Crystal record: Ni3Si2Ge2 (Cm)

Ni3Si2Ge2 was derived from Ni3Si4 (R-3m) by replacing 50% of the Si by Ge in an ordered pattern.

Structure relaxed by r2SCAN in the program VASP. Also run on that structure: the hybrid HSE06 (VASP). Relaxed separately: PBEsol (VASP) and the machine-learned potential MACE-MPA-0.

Computing times, on virtual CPUs of a shared Intel Xeon server
Method | k-points | One run
r2SCAN (VASP) | 12×12×5 | not given
r2SCAN (GPAW) | 12×12×5 | 7.4 min on 8 CPUs
PBEsol (VASP) | 12×12×5 | not given
mBEEF (VASP) | 12×12×5 | not given
HSE06 (VASP) | 10×10×4 | not given
MACE-MPA-0 | n/a | under 1 s on 1 CPU
One run is the wall time to compute the 7-atom cell from scratch, at fixed geometry with those k-points, plus any analysis of its bands, orbitals and charges, which differs between methods. HSE06 (VASP) takes its exact exchange from every second k-point along each axis.

To within 0.02 Å, the relaxed crystal has the higher symmetry R3m. In a test of crystals so near a higher symmetry, about one in twenty had stopped over 1 meV per atom short of its minimum. The properties listed below are for a state with no moment on Ni. HSE06 tends to make a metal's bands too wide and its moments too large, so a GGA is often nearer to measurement. The density of states is a broadened average over interpolated bands, and can be 20% or more from the value at the Fermi level itself.

Formation energy (eV/atom): r2SCAN gives −0.258, PBEsol gives −0.360, MACE-MPA-0 gives −0.280
Volume per atom (Å³): r2SCAN gives 13.53, PBEsol gives 13.45, MACE-MPA-0 gives 14.02
Bulk modulus (GPa): MACE-MPA-0 gives 139
Density of states at E_F (states/eV per atom): r2SCAN gives 0.31, HSE06 gives 0.24, PBEsol gives 0.32

It has no band gap in r2SCAN. It has none in HSE06 either.

At 0 K, MACE-MPA-0 finds no imaginary vibration in a supercell of 28 atoms.

data_Ni3Si2Ge2
_symmetry_space_group_name_H-M 'Cm'
_symmetry_Int_Tables_number 8
_cell_length_a 6.368
_cell_length_b 3.681
_cell_length_c 8.359
_cell_angle_alpha 90
_cell_angle_beta 104.72
_cell_angle_gamma 90
loop_
_atom_site_label
_atom_site_fract_x
_atom_site_fract_y
_atom_site_fract_z
Ge1 0.8028 0 0.4086
Si1 0.1975 0 0.5923
Ge2 0.6183 0 0.8557
Si2 0.3817 0 0.1444
Ni1 0.0011 0 0.0033
Ni2 0.9008 0 0.7024
Ni3 0.0979 0 0.2933